Relaxed structures: Ta3WTi2C6

In Ta3WTi2C6, every Ta atom was replaced by V, Nb or Mo. Each began in the structure of Ta3WTi2C6, and the atoms and the lattice relaxed within its symmetry.

Ta3WTi2C6 (P-3m1), relaxed in r2SCAN+SOC:
{"group": "P-3m1", "cell": {"a": 3.116, "c": 15.225}, "sites": [["C", "2c", 0, 0, 0.2492], ["C", "2d", "1/3", "2/3", 0.4181], ["C", "2d", "1/3", "2/3", 0.9159], ["Ta", "1a", 0, 0, 0], ["Ta", "2d", "1/3", "2/3", 0.668], ["Ti", "2d", "1/3", "2/3", 0.1661], ["W", "1b", 0, 0, 0.5]]}

V3WTi2C6 (P-3m1), relaxed in PBEsol:
{"group": "P-3m1", "cell": {"a": 2.977, "c": 14.639}, "sites": [["C", "2c", 0, 0, 0.2523], ["C", "2d", "1/3", "2/3", 0.4123], ["C", "2d", "1/3", "2/3", 0.92], ["Ti", "2d", "1/3", "2/3", 0.1653], ["V", "1a", 0, 0, 0], ["V", "2d", "1/3", "2/3", 0.6682], ["W", "1b", 0, 0, 0.5]]}

V3WTi2C6 (P-3m1), relaxed in r2SCAN+SOC:
{"group": "P-3m1", "cell": {"a": 2.996, "c": 14.737}, "sites": [["C", "2c", 0, 0, 0.2525], ["C", "2d", "1/3", "2/3", 0.413], ["C", "2d", "1/3", "2/3", 0.9198], ["Ti", "2d", "1/3", "2/3", 0.1655], ["V", "1a", 0, 0, 0], ["V", "2d", "1/3", "2/3", 0.6679], ["W", "1b", 0, 0, 0.5]]}

V3WTi2C6 (P-3m1), relaxed in HSE06:
{"group": "P-3m1", "cell": {"a": 2.974, "c": 14.643}, "sites": [["C", "2c", 0, 0, 0.2525], ["C", "2d", "1/3", "2/3", 0.4121], ["C", "2d", "1/3", "2/3", 0.92], ["Ti", "2d", "1/3", "2/3", 0.1653], ["V", "1a", 0, 0, 0], ["V", "2d", "1/3", "2/3", 0.6675], ["W", "1b", 0, 0, 0.5]]}

Nb3WTi2C6 (P-3m1), relaxed in PBEsol:
{"group": "P-3m1", "cell": {"a": 3.101, "c": 15.159}, "sites": [["C", "2c", 0, 0, 0.2476], ["C", "2d", "1/3", "2/3", 0.4193], ["C", "2d", "1/3", "2/3", 0.9147], ["Nb", "1a", 0, 0, 0], ["Nb", "2d", "1/3", "2/3", 0.668], ["Ti", "2d", "1/3", "2/3", 0.166], ["W", "1b", 0, 0, 0.5]]}

Nb3WTi2C6 (P-3m1), relaxed in r2SCAN+SOC:
{"group": "P-3m1", "cell": {"a": 3.121, "c": 15.265}, "sites": [["C", "2c", 0, 0, 0.2482], ["C", "2d", "1/3", "2/3", 0.4197], ["C", "2d", "1/3", "2/3", 0.9148], ["Nb", "1a", 0, 0, 0], ["Nb", "2d", "1/3", "2/3", 0.6677], ["Ti", "2d", "1/3", "2/3", 0.1661], ["W", "1b", 0, 0, 0.5]]}

Nb3WTi2C6 (P-3m1), relaxed in HSE06:
{"group": "P-3m1", "cell": {"a": 3.101, "c": 15.19}, "sites": [["C", "2c", 0, 0, 0.2479], ["C", "2d", "1/3", "2/3", 0.4194], ["C", "2d", "1/3", "2/3", 0.9146], ["Nb", "1a", 0, 0, 0], ["Nb", "2d", "1/3", "2/3", 0.6673], ["Ti", "2d", "1/3", "2/3", 0.166], ["W", "1b", 0, 0, 0.5]]}

Mo3WTi2C6 (P-3m1), unstable to distortion according to a learned potential, relaxed in PBEsol:
{"group": "P-3m1", "cell": {"a": 3.04, "c": 15.07}, "sites": [["C", "2c", 0, 0, 0.2478], ["C", "2d", "1/3", "2/3", 0.4172], ["C", "2d", "1/3", "2/3", 0.9161], ["Mo", "1a", 0, 0, 0], ["Mo", "2d", "1/3", "2/3", 0.6689], ["Ti", "2d", "1/3", "2/3", 0.1654], ["W", "1b", 0, 0, 0.5]]}

Mo3WTi2C6 (P-3m1), unstable to distortion according to a learned potential, relaxed in r2SCAN+SOC:
{"group": "P-3m1", "cell": {"a": 3.06, "c": 15.164}, "sites": [["C", "2c", 0, 0, 0.2483], ["C", "2d", "1/3", "2/3", 0.418], ["C", "2d", "1/3", "2/3", 0.916], ["Mo", "1a", 0, 0, 0], ["Mo", "2d", "1/3", "2/3", 0.6684], ["Ti", "2d", "1/3", "2/3", 0.1654], ["W", "1b", 0, 0, 0.5]]}

Mo3WTi2C6 (P-3m1), unstable to distortion according to a learned potential, relaxed in HSE06:
{"group": "P-3m1", "cell": {"a": 3.052, "c": 14.953}, "sites": [["C", "2c", 0, 0, 0.2491], ["C", "2d", "1/3", "2/3", 0.4184], ["C", "2d", "1/3", "2/3", 0.9153], ["Mo", "1a", 0, 0, 0], ["Mo", "2d", "1/3", "2/3", 0.6658], ["Ti", "2d", "1/3", "2/3", 0.1654], ["W", "1b", 0, 0, 0.5]]}

V3WTi2C6 (P-3m1), held on the lattice of Ta3WTi2C6, relaxed in r2SCAN:
{"group": "P-3m1", "cell": {"a": 3.117, "c": 15.228}, "sites": [["C", "2c", 0, 0, 0.2538], ["C", "2d", "1/3", "2/3", 0.4156], ["C", "2d", "1/3", "2/3", 0.9194], ["Ti", "2d", "1/3", "2/3", 0.166], ["V", "1a", 0, 0, 0], ["V", "2d", "1/3", "2/3", 0.6667], ["W", "1b", 0, 0, 0.5]]}

V3WTi2C6 (P-3m1), held on the lattice of Ta3WTi2C6, relaxed in PBEsol:
{"group": "P-3m1", "cell": {"a": 3.099, "c": 15.139}, "sites": [["C", "2c", 0, 0, 0.2537], ["C", "2d", "1/3", "2/3", 0.415], ["C", "2d", "1/3", "2/3", 0.9196], ["Ti", "2d", "1/3", "2/3", 0.166], ["V", "1a", 0, 0, 0], ["V", "2d", "1/3", "2/3", 0.6668], ["W", "1b", 0, 0, 0.5]]}

V3WTi2C6 (P-3m1), held on the lattice of Ta3WTi2C6, relaxed in r2SCAN+SOC:
{"group": "P-3m1", "cell": {"a": 3.116, "c": 15.225}, "sites": [["C", "2c", 0, 0, 0.2538], ["C", "2d", "1/3", "2/3", 0.4156], ["C", "2d", "1/3", "2/3", 0.9194], ["Ti", "2d", "1/3", "2/3", 0.166], ["V", "1a", 0, 0, 0], ["V", "2d", "1/3", "2/3", 0.6667], ["W", "1b", 0, 0, 0.5]]}

V3WTi2C6 (P-3m1), held on the lattice of Ta3WTi2C6, relaxed in HSE06:
{"group": "P-3m1", "cell": {"a": 3.103, "c": 15.167}, "sites": [["C", "2c", 0, 0, 0.2539], ["C", "2d", "1/3", "2/3", 0.4146], ["C", "2d", "1/3", "2/3", 0.9197], ["Ti", "2d", "1/3", "2/3", 0.1658], ["V", "1a", 0, 0, 0], ["V", "2d", "1/3", "2/3", 0.6661], ["W", "1b", 0, 0, 0.5]]}
